Computed properties of HfMo2N3 (P-3m1)

HfMo2N3 was built from TiNb2N3 (P-3m1; itself made from NbN by substitution) by replacing Ti by Hf, then replacing Nb by Ru, then replacing Ru by Mo.

GPAW relaxed the cell in PBEsol, with GPAW's PBE PAW data sets, plane waves to 850 eV, Gaussian smearing of 0.1 eV. A copy was also relaxed with the machine-learned potential MACE-MPA-0 and PBE+rVV10L (VASP).

Computing times, on virtual CPUs of a shared server
Method | k-points | One run
PBEsol (GPAW) | 14×14×6 | 2.5 min on 4 CPUs
PBE+rVV10L (VASP) | 14×14×6 | not given
r2SCAN+rVV10 (VASP) | 14×14×6 | not given
MACE-MPA-0 | n/a | under 1 s on 1 CPU
One run is the wall time to compute the 6-atom cell from scratch, at fixed geometry with those k-points, plus any analysis of its bands, orbitals and charges, which differs between methods.

A machine-learned potential finds that this structure, once disturbed, distorts and gains at least 83 meV per atom. The density of states is a broadened average over interpolated bands, and can be 20% or more from the value at the Fermi level itself.

Trigonal, P-3m1 (No. 164), with a = 3.082 Å, c = 7.568 Å
N 2d (2/3, 1/3, 0.170), 1b (0, 0, 1/2)
Hf 1a (0, 0, 0)
Mo 2d (1/3, 2/3, 0.328)

Property | PBEsol | MACE-MPA-0 | PBE+rVV10L
Formation energy (eV/atom) | −0.806 | −0.672 | −0.753
Volume per atom (Å³) | 10.37 | 11.15 | 10.60
Density of states at E_F (states/eV per atom) | 0.49 | n/a | 0.50

It has no band gap in PBEsol, and the states at the Fermi level are mainly Mo d.

At 0 K, MACE-MPA-0 finds it unstable, with imaginary vibration at the zone centre (down to 53i cm⁻¹).